Relaxed structures from a DFT study of β-Ga2O3 (C2/m) with Zr on 8.33% of the Ga sites (3.2×10²¹ cm⁻³); periodic array of neutral dopants, site beside 6 O, at the undoped r2SCAN lattice

They can include metastable forms, forms that only their symmetry keeps from distorting, and reference structures, such as a clean host or a free molecule. Many lattices were held, and may come from another functional.

A doped cell (11 Ga, 18 O and 1 Zr atoms), relaxed in r2SCAN on the undoped crystal's lattice:
30
Lattice="-1.3886 0 5.6408 6.1282 4.5596 0.0024 -6.1282 4.5596 -0.0024" pbc="T T T"
O 1.979 3.04 0.348
O -4.085 4.559 0.314
O 2.044 6.08 0.316
Ga -2.21 1.58 1.023
Ga -2.21 4.499 1.023
Zr -2.223 7.599 1.233
O -0.32 1.493 1.393
O -0.32 4.586 1.393
O -0.191 7.599 1.354
Ga 0.634 3.04 1.672
Ga -5.34 4.595 1.67
Ga 0.788 6.045 1.672
O -2.608 3.04 2.201
O 3.495 4.697 2.298
O -2.634 5.942 2.295
O 1.221 3.04 3.432
O -4.927 4.559 3.441
O 1.202 6.08 3.444
Ga -2.097 3.04 3.961
Ga 4.047 4.603 4.066
Ga -2.081 6.036 4.064
O -1.103 7.599 4.152
O -1.073 1.544 4.276
O -1.073 4.536 4.276
Ga 0.82 1.517 4.568
Ga 0.82 4.563 4.568
Ga 0.814 7.599 4.571
O -3.414 3.04 5.281
O 2.696 4.584 5.323
O -3.432 6.055 5.321
